Relaxed structures from a DFT study of interstitial P in HfO2 (Pca21)

They can include metastable forms and reference structures, such as a clean host or a free molecule. Learned potentials proposed many of the starting structures, and made any amorphous part.

A periodic cell (Hf64O128P, charge +1), relaxed in r2SCAN:
193
Lattice="0 10.0601 10.1175 0 10.0601 -10.1175 -10.4923 10.0601 0" pbc="T T T"
O -1.298 10.316 -8.904
O -3.863 14.903 -8.86
O -6.47 15.292 -8.85
O -9.302 19.993 -8.876
O -1.962 12.971 -8.28
O -7.177 17.972 -8.28
P -9.385 21.215 -7.712
Hf -2.814 11.238 -7.587
Hf -5.431 13.911 -7.585
Hf -8.049 16.253 -7.559
Hf -0.26 8.872 -7.518
O -1.484 10.173 -6.306
O -4.02 14.871 -6.331
O -6.656 15.224 -6.338
O -9.237 19.546 -6.15
O -6.436 20.151 -6.134
O -0.774 7.801 -5.775
O -5.951 12.896 -5.778
O -0.675 12.888 -5.823
O -3.319 17.237 -5.775
O -5.951 17.824 -5.804
O -3.322 12.211 -5.748
O -8.514 17.107 -5.679
O -8.434 22.244 -5.641
Hf -7.698 13.902 -5.062
Hf -2.424 13.877 -5.05
Hf -10.319 16.234 -5.058
Hf -10.257 21.209 -5.133
Hf -2.479 8.869 -5.018
Hf -5.081 11.227 -5.045
Hf -5.056 16.202 -5.044
Hf -7.686 18.847 -4.993
O -1.223 5.217 -3.8
O -3.836 9.868 -3.772
O -6.452 10.236 -3.772
O -1.185 10.241 -3.816
O -9.094 14.866 -3.794
O -3.814 14.872 -3.794
O -6.457 15.255 -3.802
O -1.186 15.251 -3.801
O -3.792 19.918 -3.762
O -9.067 24.973 -3.779
O -9.047 19.929 -3.743
O -6.424 20.294 -3.708
O -7.161 12.903 -3.256
O -9.797 17.263 -3.252
O -1.899 17.912 -3.265
O -9.778 22.299 -3.272
O -1.925 7.895 -3.214
O -4.544 12.221 -3.223
O -1.916 12.912 -3.233
O -4.54 17.247 -3.24
O -7.153 17.919 -3.187
O -7.136 22.991 -3.233
Hf -0.187 3.864 -2.557
Hf -2.796 6.21 -2.514
Hf -5.426 8.89 -2.507
Hf -0.162 8.903 -2.527
Hf -8.04 11.229 -2.543
Hf -2.791 11.231 -2.525
Hf -5.422 13.904 -2.523
Hf -0.157 13.894 -2.52
Hf -8.067 16.248 -2.536
Hf -2.79 16.244 -2.534
Hf -5.417 18.921 -2.474
Hf -8.041 21.301 -2.519
O -1.424 5.232 -1.264
O -4.043 9.872 -1.254
O -1.422 10.261 -1.27
O -9.317 14.917 -1.279
O -4.04 14.897 -1.267
O -6.674 15.282 -1.289
O -1.415 15.287 -1.266
O -9.29 24.984 -1.255
O -6.668 10.262 -1.216
O -9.294 19.942 -1.245
O -4.045 19.947 -1.25
O -6.678 20.315 -1.222
O -0.791 2.855 -0.812
O -8.623 12.257 -0.8
O -3.349 7.212 -0.71
O -5.978 7.909 -0.679
O -0.716 7.915 -0.702
O -3.353 12.233 -0.683
O -5.98 12.922 -0.708
O -0.719 12.923 -0.709
O -8.584 17.268 -0.72
O -3.333 17.278 -0.74
O -5.96 17.97 -0.679
O -0.711 17.961 -0.715
O -8.594 22.315 -0.721
O -3.342 22.294 -0.707
O -5.956 22.99 -0.701
O -8.574 27.347 -0.692
Hf -10.43 11.221 -0.221
Hf -7.75 13.945 -0.061
Hf -2.485 3.869 0.004
Hf -5.084 6.193 0.001
Hf -2.457 8.898 0.01
Hf -5.079 11.235 -0.01
Hf -2.441 13.924 -0.014
Hf -10.33 16.293 -0.008
Hf -5.066 16.297 -0.027
Hf -7.722 18.958 0.023
Hf -2.476 18.959 0.005
Hf -10.326 21.297 0.009
Hf -5.1 21.291 0.022
Hf -7.711 23.984 0.017
Hf -10.326 26.344 0.026
Hf -7.683 8.884 0.05
O -9.115 14.945 1.246
O -6.466 15.43 1.232
O -1.248 5.263 1.256
O -3.84 9.899 1.278
O -6.436 10.257 1.343
O -1.224 10.259 1.261
O -3.836 14.918 1.255
O -1.222 15.281 1.264
O -9.097 19.944 1.271
O -3.869 19.916 1.275
O -6.476 20.321 1.289
O -9.089 24.971 1.269
O -9.913 12.387 1.482
O -4.536 7.177 1.803
O -1.939 7.903 1.828
O -1.983 12.921 1.817
O -7.178 13.194 1.753
O -9.798 17.273 1.818
O -4.539 17.261 1.821
O -1.935 17.952 1.792
O -9.806 22.292 1.818
O -4.553 22.282 1.822
O -7.18 22.979 1.813
O -9.786 27.335 1.845
O -4.725 12.213 1.915
O -7.197 17.987 1.851
Hf -0.242 3.967 2.536
Hf -2.809 6.203 2.535
Hf -0.177 8.901 2.523
Hf -0.19 13.909 2.532
Hf -5.366 14.12 2.464
Hf -8.05 16.281 2.523
Hf -2.783 16.287 2.548
Hf -5.43 18.95 2.542
Hf -8.047 21.292 2.546
Hf -5.374 8.803 2.576
Hf -2.804 11.226 2.555
Hf -7.031 11.614 2.872
O -1.405 5.224 3.792
O -3.961 9.818 3.819
O -1.402 10.254 3.782
O -9.279 14.882 3.799
O -4.033 14.91 3.807
O -6.636 15.264 3.789
O -1.427 15.255 3.786
O -9.287 19.917 3.793
O -4.067 19.932 3.806
O -6.674 20.304 3.814
O -9.298 24.918 3.781
O -5.981 12.817 4.234
O -0.691 7.883 4.339
O -0.717 12.907 4.337
O -3.349 17.258 4.345
O -3.332 12.216 4.37
O -8.565 17.241 4.356
O -5.958 17.944 4.357
O -8.578 22.276 4.354
Hf -2.417 8.858 5.053
Hf -2.451 13.917 5.063
Hf -7.708 13.957 5.119
Hf -10.311 16.264 5.072
Hf -5.073 16.283 5.085
Hf -7.701 18.94 5.065
Hf -10.324 21.284 5.058
Hf -4.96 11.156 5.177
O -1.199 10.225 6.309
O -3.837 14.904 6.331
O -6.454 15.278 6.328
O -9.077 19.92 6.316
O -1.923 12.912 6.84
O -4.527 12.242 6.896
O -9.777 17.251 6.869
O -4.548 17.271 6.885
O -7.163 17.946 6.89
O -9.809 22.268 6.878
Hf -0.172 8.852 7.566
Hf -2.792 11.258 7.607
Hf -5.423 13.926 7.617
Hf -8.043 16.277 7.62
O -1.433 10.221 8.801
O -9.278 19.906 8.833
O -4.038 14.906 8.86
O -6.656 15.291 8.858

A periodic cell (Hf64O128P, charge +3), relaxed in r2SCAN:
193
Lattice="0 10.0601 10.1175 0 10.0601 -10.1175 -10.4923 10.0601 0" pbc="T T T"
O -3.847 14.91 -8.835
O -6.46 15.292 -8.84
O -9.048 20.053 -8.786
O -0.998 10.223 -8.615
O -1.868 12.892 -8.333
O -7.185 17.974 -8.318
Hf -5.414 13.931 -7.572
Hf -8.014 16.254 -7.598
Hf -2.801 11.28 -7.48
Hf -0.148 8.685 -7.323
O -4.026 14.912 -6.304
O -6.65 15.295 -6.318
O -9.26 19.942 -6.286
O -1.446 10.208 -6.227
O -5.947 12.927 -5.788
O -0.72 12.917 -5.768
O -8.635 17.312 -5.824
O -3.325 17.277 -5.762
O -5.969 17.924 -5.772
O -3.333 12.255 -5.736
O -8.538 22.277 -5.676
O -0.752 7.843 -5.638
Hf -7.67 13.923 -5.075
Hf -10.28 16.225 -5.051
Hf -2.505 8.895 -4.974
Hf -5.071 11.26 -5.033
Hf -2.44 13.932 -5.016
Hf -5.073 16.269 -5.035
Hf -7.694 18.93 -5.003
Hf -10.33 21.3 -5.007
O -1.273 5.304 -3.829
O -6.38 10.216 -3.781
O -9.086 14.915 -3.806
O -3.836 14.898 -3.774
O -6.461 15.29 -3.785
O -1.201 15.282 -3.791
O -9.078 19.925 -3.764
O -3.824 19.918 -3.785
O -6.445 20.31 -3.762
O -9.067 24.958 -3.786
O -3.824 9.896 -3.75
O -1.2 10.26 -3.739
O -7.108 12.917 -3.311
O -1.943 7.933 -3.165
O -4.531 12.244 -3.22
O -1.915 12.931 -3.224
O -9.793 17.247 -3.225
O -4.54 17.263 -3.228
O -1.919 17.92 -3.244
O -7.167 17.952 -3.232
O -9.786 22.293 -3.217
O -7.15 22.988 -3.215
Hf -0.201 4.126 -2.578
Hf -7.826 11.209 -2.598
Hf -2.837 6.251 -2.517
Hf -5.376 8.875 -2.5
Hf -0.165 8.895 -2.488
Hf -2.778 11.247 -2.483
Hf -5.4 13.932 -2.511
Hf -0.164 13.912 -2.505
Hf -2.808 16.237 -2.515
Hf -8.026 16.285 -2.495
Hf -5.425 18.941 -2.491
Hf -8.037 21.292 -2.497
Hf -10.464 11.513 -1.377
O -1.416 5.331 -1.286
O -9.281 14.967 -1.272
O -6.661 15.267 -1.258
O -1.409 15.284 -1.253
O -9.268 24.963 -1.261
O -4.026 9.881 -1.233
O -6.619 10.249 -1.244
O -1.405 10.268 -1.219
O -4.033 14.915 -1.245
O -9.279 19.939 -1.239
O -4.072 19.948 -1.236
O -6.664 20.313 -1.231
O -1.524 20.274 -1.216
O -8.546 12.27 -0.855
O -0.698 3.108 -0.719
O -3.357 7.232 -0.701
O -5.971 7.888 -0.705
O -0.692 7.922 -0.66
O -3.324 12.243 -0.683
O -5.951 12.911 -0.713
O -0.697 12.93 -0.689
O -8.565 17.277 -0.688
O -3.334 17.272 -0.716
O -5.957 17.932 -0.713
O -0.712 17.928 -0.707
O -8.571 22.296 -0.695
O -3.326 22.328 -0.725
O -5.934 22.981 -0.69
O -8.586 27.328 -0.718
Hf -2.483 3.909 0.001
Hf -5.077 6.207 0.021
Hf -7.668 8.871 -0.019
Hf -2.443 8.902 0.03
Hf -5.051 11.243 0.04
Hf -7.71 13.902 -0.023
Hf -2.437 13.916 0.031
Hf -10.316 16.301 0.029
Hf -5.089 16.259 0.023
Hf -2.474 18.876 0.05
Hf -7.686 18.958 0.034
Hf -10.313 21.296 0.031
Hf -7.69 23.961 0.02
Hf -10.309 26.282 0.013
Hf -5.058 21.31 0.054
P -10.227 11.038 1.025
O -1.256 5.259 1.268
O -3.822 9.876 1.293
O -6.437 10.25 1.308
O -1.199 10.258 1.312
O -9.127 14.836 1.271
O -3.841 14.904 1.278
O -6.473 15.274 1.268
O -1.207 15.282 1.28
O -9.059 19.935 1.285
O -3.71 19.987 1.3
O -6.406 20.293 1.299
O -9.074 24.962 1.266
O -4.549 7.199 1.824
O -4.538 12.234 1.846
O -7.202 12.919 1.8
O -9.783 17.24 1.843
O -4.509 17.29 1.795
O -7.151 17.936 1.838
O -9.778 22.291 1.844
O -7.15 22.975 1.823
O -9.772 27.315 1.808
O -1.922 7.904 1.85
O -1.918 12.924 1.851
O -1.886 17.951 1.863
O -4.514 22.31 1.853
O -9.822 12.103 2.104
Hf -2.814 6.229 2.546
Hf -5.398 8.872 2.549
Hf -5.416 13.925 2.533
Hf -8.033 16.248 2.533
Hf -0.236 3.95 2.563
Hf -0.162 8.882 2.552
Hf -2.782 11.227 2.559
Hf -0.168 13.905 2.552
Hf -2.801 16.246 2.553
Hf -5.41 18.935 2.576
Hf -8.033 21.295 2.561
Hf -7.854 11.278 2.721
O -1.399 5.223 3.789
O -4.02 9.863 3.812
O -9.271 14.878 3.8
O -4.027 14.884 3.802
O -6.645 15.264 3.804
O -1.4 15.271 3.799
O -9.289 19.927 3.795
O -4.061 19.954 3.833
O -6.671 20.309 3.827
O -9.251 24.962 3.786
O -6.604 10.206 3.864
O -1.398 10.261 3.86
O -5.982 12.857 4.287
O -8.562 17.243 4.339
O -3.334 17.264 4.348
O -5.944 17.934 4.347
O -0.691 7.886 4.373
O -3.318 12.221 4.384
O -0.686 12.937 4.401
O -8.578 22.298 4.371
Hf -2.434 8.868 5.081
Hf -5.061 11.218 5.075
Hf -7.681 13.926 5.104
Hf -2.453 13.908 5.074
Hf -10.298 16.242 5.052
Hf -5.069 16.251 5.058
Hf -7.691 18.923 5.065
Hf -10.303 21.273 5.068
O -3.84 14.888 6.34
O -6.445 15.282 6.337
O -8.986 20.025 6.275
O -1.113 10.27 6.454
O -9.745 17.232 6.835
O -4.554 12.246 6.861
O -4.548 17.27 6.853
O -7.16 17.956 6.895
O -1.862 12.914 6.956
O -9.765 22.357 6.979
Hf -0.179 8.706 7.605
Hf -2.918 11.244 7.587
Hf -5.422 13.928 7.62
Hf -8.006 16.249 7.605
O -9.237 19.878 8.751
O -4.033 14.925 8.87
O -6.646 15.279 8.87

A periodic cell (Hf64O128P, charge +5), relaxed in r2SCAN:
193
Lattice="0 10.0601 10.1175 0 10.0601 -10.1175 -10.4923 10.0601 0" pbc="T T T"
O -3.829 14.901 -8.868
O -1.021 10.113 -8.812
O -6.443 15.304 -8.848
O -1.906 12.846 -8.367
O -7.094 18.003 -8.297
Hf -5.42 13.9 -7.587
Hf -8.005 16.253 -7.58
Hf -2.814 11.239 -7.533
Hf -0.255 8.747 -7.441
O -9.328 20.012 -6.463
O -1.478 10.181 -6.282
O -4.043 14.897 -6.332
O -6.674 15.276 -6.327
O -8.664 17.317 -5.883
O -3.369 12.212 -5.768
O -5.958 12.914 -5.766
O -0.778 12.876 -5.807
O -3.343 17.268 -5.809
O -5.954 17.915 -5.829
O -0.766 7.815 -5.725
O -8.709 22.349 -5.553
Hf -7.696 13.887 -5.06
Hf -2.466 13.903 -5.059
Hf -5.071 16.257 -5.075
Hf -7.697 18.897 -5.068
Hf -2.528 8.839 -5.02
Hf -5.102 11.218 -5.045
Hf -10.318 16.203 -5.026
Hf -10.438 21.277 -5.011
O -9.118 19.894 -3.87
O -1.211 5.201 -3.786
O -3.873 9.843 -3.788
O -1.256 10.202 -3.781
O -9.074 14.886 -3.79
O -3.859 14.87 -3.796
O -6.451 15.262 -3.818
O -1.24 15.252 -3.792
O -3.858 19.923 -3.8
O -6.479 20.286 -3.838
O -9.108 24.924 -3.793
O -6.479 10.229 -3.709
O -1.894 12.869 -3.306
O -9.765 17.238 -3.256
O -4.54 17.245 -3.269
O -7.157 17.914 -3.311
O -1.941 17.923 -3.259
O -7.146 22.953 -3.29
O -1.926 7.864 -3.225
O -4.53 12.209 -3.24
O -7.147 12.896 -3.23
O -9.84 22.216 -3.179
Hf -8.11 11.193 -2.668
Hf -2.754 11.196 -2.594
Hf -5.371 13.93 -2.631
Hf -8.05 21.266 -2.55
Hf -0.195 3.846 -2.535
Hf -2.786 6.178 -2.516
Hf -5.402 8.815 -2.526
Hf -0.159 8.867 -2.541
Hf -0.175 13.875 -2.516
Hf -8.031 16.269 -2.546
Hf -2.809 16.254 -2.533
Hf -5.414 18.941 -2.535
O -1.409 5.198 -1.263
O -3.999 9.842 -1.268
O -1.397 10.238 -1.256
O -9.284 14.871 -1.262
O -4.064 14.854 -1.255
O -6.614 15.175 -1.303
O -1.404 15.284 -1.27
O -9.261 19.887 -1.294
O -4.056 19.908 -1.256
O -6.658 20.28 -1.287
O -9.278 24.929 -1.273
O -1.487 20.313 -1.207
O -6.982 10.314 -1.093
O -3.191 12.345 -0.851
O -5.962 17.888 -0.767
O -0.742 17.908 -0.758
O -3.344 22.307 -0.754
O -8.625 27.273 -0.849
O -0.647 2.845 -0.724
O -3.341 7.202 -0.734
O -6 7.912 -0.719
O -0.668 7.86 -0.738
O -8.433 12.223 -0.666
O -0.659 12.937 -0.69
O -8.54 17.192 -0.713
O -3.332 17.233 -0.721
O -8.541 22.268 -0.74
O -5.95 22.971 -0.713
O -6.078 12.467 -0.541
Hf -2.456 3.838 0.001
Hf -5.058 6.175 -0.003
Hf -2.36 8.81 0.009
Hf -2.365 13.981 0.023
Hf -7.773 14.137 -0.026
Hf -10.332 16.26 0.022
Hf -5.037 16.272 0.005
Hf -7.68 18.925 -0.008
Hf -2.44 18.916 0.015
Hf -10.28 21.281 -0.009
Hf -5.062 21.283 0.011
Hf -7.7 23.958 0.005
Hf -10.326 26.305 -0.045
Hf -7.765 8.622 0.059
Hf -10.393 11.236 0.06
Hf -4.524 11.26 0.089
P -7.224 11.401 0.188
O -8.442 10.459 0.949
O -6.162 10.416 1.065
O -6.442 15.137 1.249
O -1.204 5.185 1.264
O -3.63 9.896 1.331
O -1.11 10.236 1.294
O -9.058 14.916 1.289
O -3.789 14.909 1.271
O -1.154 15.305 1.284
O -9.027 19.925 1.25
O -3.759 19.941 1.283
O -6.418 20.274 1.267
O -9.064 25.044 1.27
O -7.244 12.587 1.426
O -9.602 27.608 1.563
O -4.506 7.231 1.776
O -1.857 7.835 1.78
O -4.367 12.309 1.832
O -1.853 12.92 1.793
O -4.533 17.243 1.803
O -9.756 17.255 1.8
O -7.129 17.897 1.79
O -1.907 17.883 1.829
O -9.732 22.307 1.791
O -4.537 22.283 1.819
O -7.156 22.984 1.813
O -9.801 12.245 1.92
Hf -2.788 6.189 2.527
Hf -0.135 8.864 2.539
Hf -5.326 13.935 2.543
Hf -0.138 13.895 2.535
Hf -5.404 18.93 2.539
Hf -8.025 21.282 2.533
Hf -0.212 3.847 2.56
Hf -5.342 8.872 2.552
Hf -2.658 11.272 2.643
Hf -2.786 16.235 2.555
Hf -8.045 16.294 2.582
Hf -8.061 11.43 2.932
O -6.684 10.151 3.725
O -1.433 5.199 3.797
O -4.04 9.893 3.808
O -1.393 10.209 3.844
O -9.284 14.876 3.801
O -4.054 14.854 3.802
O -6.626 15.242 3.783
O -1.411 15.246 3.81
O -9.273 19.92 3.782
O -4.07 19.911 3.814
O -6.664 20.292 3.826
O -9.267 24.969 3.791
O -6.213 12.715 4.023
O -0.713 7.86 4.335
O -0.737 12.862 4.306
O -8.581 17.236 4.348
O -3.356 17.223 4.335
O -5.969 17.918 4.331
O -3.384 12.258 4.37
O -8.587 22.271 4.363
Hf -2.455 8.849 5.089
Hf -5.082 11.212 5.064
Hf -2.443 13.902 5.097
Hf -7.702 13.982 5.112
Hf -10.362 16.248 5.075
Hf -5.079 16.255 5.062
Hf -7.694 18.913 5.059
Hf -10.334 21.256 5.053
O -3.834 14.908 6.32
O -6.458 15.251 6.312
O -9.104 19.887 6.288
O -1.219 10.24 6.358
O -4.555 12.238 6.819
O -9.798 17.244 6.846
O -1.912 12.902 6.878
O -4.542 17.265 6.855
O -7.149 17.921 6.869
O -9.782 22.291 6.867
Hf -8.054 16.218 7.547
Hf -0.2 8.859 7.605
Hf -2.809 11.209 7.598
Hf -5.415 13.888 7.622
O -4.034 14.899 8.85
O -6.662 15.278 8.849
O -9.434 19.994 8.845

A periodic cell (Hf64O128P, charge -2, atomic moments summing to 0.7 μB), relaxed in r2SCAN:
193
Lattice="0 10.0601 10.1175 0 10.0601 -10.1175 -10.4923 10.0601 0" pbc="T T T"
O -9.356 19.531 -9.13
O -1.397 10.282 -8.937
O -3.848 14.89 -8.868
O -6.46 15.282 -8.859
O -1.966 12.975 -8.277
O -7.157 17.938 -8.304
Hf -0.142 8.968 -7.628
Hf -2.806 11.224 -7.617
Hf -5.421 13.915 -7.595
Hf -8.055 16.253 -7.573
O -1.429 10.219 -6.339
O -4.029 14.89 -6.333
O -6.657 15.234 -6.332
O -9.112 19.752 -6.291
O -6.465 20.16 -6.17
O -0.695 7.89 -5.754
O -3.306 12.222 -5.754
O -5.943 12.903 -5.792
O -3.327 17.257 -5.78
O -5.952 17.848 -5.805
O -8.524 17.161 -5.711
O -0.684 13.015 -5.583
O -8.423 22.205 -5.392
Hf -2.429 8.887 -5.059
Hf -5.06 11.241 -5.059
Hf -7.705 13.906 -5.063
Hf -10.317 16.269 -5.076
Hf -10.282 21.277 -5.12
Hf -2.448 13.912 -5.026
Hf -5.065 16.22 -5.046
Hf -7.691 18.87 -5.015
O -1.217 5.224 -3.818
O -3.827 9.868 -3.799
O -6.438 10.222 -3.809
O -1.203 10.263 -3.824
O -9.08 14.892 -3.801
O -3.836 14.904 -3.78
O -6.46 15.269 -3.787
O -1.21 15.295 -3.78
O -9.087 19.913 -3.784
O -3.781 19.963 -3.773
O -9.078 24.974 -3.77
O -6.439 20.308 -3.74
O -7.155 12.896 -3.297
O -9.805 17.263 -3.258
O -4.548 17.276 -3.255
O -1.928 17.928 -3.278
O -1.925 7.897 -3.234
O -4.561 12.227 -3.237
O -1.967 12.95 -3.176
O -7.164 17.929 -3.202
O -9.826 22.275 -3.168
O -7.14 23.024 -3.183
Hf -0.204 3.83 -2.576
Hf -8.042 11.198 -2.6
Hf -8.064 21.311 -2.559
Hf -2.783 6.203 -2.524
Hf -5.417 8.879 -2.512
Hf -0.17 8.902 -2.549
Hf -2.807 11.233 -2.533
Hf -5.472 13.896 -2.489
Hf -0.194 13.911 -2.515
Hf -8.068 16.243 -2.521
Hf -2.805 16.264 -2.521
Hf -5.42 18.943 -2.497
O -1.424 5.193 -1.275
O -4.042 9.871 -1.266
O -6.655 10.241 -1.259
O -1.425 10.259 -1.284
O -9.363 14.91 -1.274
O -4.079 14.894 -1.261
O -1.448 15.267 -1.262
O -9.295 19.951 -1.28
O -4.057 19.955 -1.266
O -6.686 20.325 -1.255
O -9.31 24.975 -1.254
O -6.735 15.261 -1.246
O -0.943 2.662 -1.04
O -8.566 12.189 -0.898
O -8.604 17.31 -0.761
O -0.734 17.902 -0.756
O -3.327 7.205 -0.721
O -5.946 7.869 -0.729
O -0.716 7.917 -0.712
O -3.362 12.222 -0.711
O -6.01 12.912 -0.704
O -0.721 12.929 -0.695
O -3.361 17.255 -0.734
O -5.966 17.965 -0.702
O -8.577 22.3 -0.714
O -3.396 22.312 -0.701
O -5.955 22.997 -0.699
O -8.573 27.312 -0.703
Hf -10.31 11.233 -0.065
Hf -2.429 3.847 0.004
Hf -5.08 6.194 -0.003
Hf -7.727 8.898 0.026
Hf -2.462 8.896 -0.008
Hf -5.115 11.24 -0.009
Hf -7.897 13.865 0.037
Hf -2.469 13.911 -0.01
Hf -10.309 16.309 0.024
Hf -5.106 16.265 -0.012
Hf -2.476 18.945 -0.01
Hf -7.727 18.972 -0.018
Hf -10.325 21.304 -0.018
Hf -5.108 21.292 0.003
Hf -7.708 23.982 0
Hf -10.331 26.345 0.039
O -9.879 13.139 0.841
O -1.247 5.294 1.246
O -1.241 10.275 1.239
O -8.946 15.22 1.246
O -1.225 15.267 1.246
O -9.101 19.957 1.234
O -3.87 9.867 1.26
O -6.499 10.283 1.35
O -3.821 14.921 1.257
O -6.403 15.36 1.298
O -3.907 19.907 1.253
O -6.493 20.337 1.262
O -9.077 24.94 1.262
O -4.539 7.182 1.798
O -1.951 7.921 1.823
O -4.576 12.244 1.79
O -1.947 12.923 1.807
O -7.159 13.056 1.788
O -9.796 17.349 1.846
O -4.529 17.279 1.809
O -1.89 17.949 1.781
O -7.169 18.006 1.801
O -9.801 22.293 1.8
O -4.557 22.273 1.824
O -7.17 22.984 1.803
O -9.826 27.225 1.923
P -9.823 11.747 2.342
Hf -2.805 6.207 2.52
Hf -5.408 8.835 2.542
Hf -0.194 8.926 2.518
Hf -2.818 11.235 2.511
Hf -0.177 13.922 2.511
Hf -5.381 13.998 2.473
Hf -2.776 16.302 2.512
Hf -5.415 18.974 2.509
Hf -8.047 21.298 2.513
Hf -0.204 3.966 2.578
Hf -7.969 16.343 2.576
Hf -7.494 11.492 2.943
O -9.276 19.932 3.75
O -1.42 5.266 3.808
O -3.977 9.839 3.797
O -1.418 10.276 3.78
O -9.245 14.895 3.812
O -4.04 14.904 3.789
O -6.618 15.247 3.822
O -1.413 15.295 3.766
O -4.037 19.934 3.786
O -6.654 20.311 3.783
O -9.29 24.923 3.787
O -6.064 12.736 4.149
O -0.691 7.911 4.349
O -3.373 12.255 4.299
O -0.72 12.92 4.291
O -3.321 17.264 4.332
O -5.959 17.925 4.306
O -8.568 22.285 4.308
O -8.571 17.261 4.389
Hf -2.452 13.935 5.01
Hf -7.686 18.956 5.046
Hf -10.324 21.296 5.022
Hf -2.434 8.881 5.056
Hf -4.984 11.178 5.12
Hf -7.695 13.979 5.148
Hf -10.328 16.278 5.077
Hf -5.053 16.277 5.063
O -9.081 19.916 6.244
O -1.185 10.249 6.306
O -3.822 14.913 6.312
O -6.436 15.277 6.328
O -1.94 12.909 6.722
O -9.776 22.304 6.77
O -4.529 12.256 6.866
O -9.79 17.255 6.877
O -4.537 17.265 6.865
O -7.164 17.945 6.868
Hf -0.187 8.88 7.574
Hf -2.731 11.299 7.646
Hf -5.403 13.92 7.621
Hf -8.054 16.29 7.626
O -9.274 19.94 8.721
O -1.446 10.153 8.808
O -4.03 14.91 8.852
O -6.663 15.283 8.851
